Relaxed structures: PtSSe

Biaxial strain was applied to a sheet of PtSSe in its plane. Positive strain is tensile. Only the atoms relaxed in the strained cells.

A sheet of PtSSe, +1.2% biaxial strain in its plane, relaxed in PBEsol (VASP):
9
Lattice="9.6776 0.0044 0 -0.6919 3.589 0 0 0 16.2054" pbc="T T F"
Se 2.114 0.408 6.765
Se 8.258 1.592 6.834
S 4.831 2.792 6.945
Pt 0.032 0.006 8.091
Pt 6.162 1.188 8.126
Pt 2.792 2.399 8.093
S 0.731 2.002 9.234
S 4.112 0.793 9.302
Se 6.911 3.193 9.41

A sheet of PtSSe, +2.4% biaxial strain in its plane, relaxed in PBEsol (VASP):
9
Lattice="9.7923 0.0044 0 -0.7001 3.6315 0 0 0 16.2054" pbc="T T F"
Se 2.14 0.413 6.791
Se 8.357 1.611 6.86
S 4.886 2.825 6.967
Pt 0.032 0.006 8.091
Pt 6.234 1.202 8.125
Pt 2.826 2.428 8.093
S 0.741 2.026 9.21
S 4.162 0.802 9.279
Se 6.99 3.231 9.384

A sheet of PtSSe, +4.8% biaxial strain in its plane, relaxed in PBEsol (VASP):
9
Lattice="10.0218 0.0045 0 -0.7165 3.7167 0 0 0 16.2054" pbc="T T F"
Se 2.192 0.423 6.842
Se 8.557 1.65 6.911
S 4.995 2.89 7.012
Pt 0.034 0.006 8.091
Pt 6.379 1.23 8.122
Pt 2.893 2.485 8.093
S 4.263 0.822 9.233
S 0.761 2.074 9.164
Se 7.147 3.305 9.332
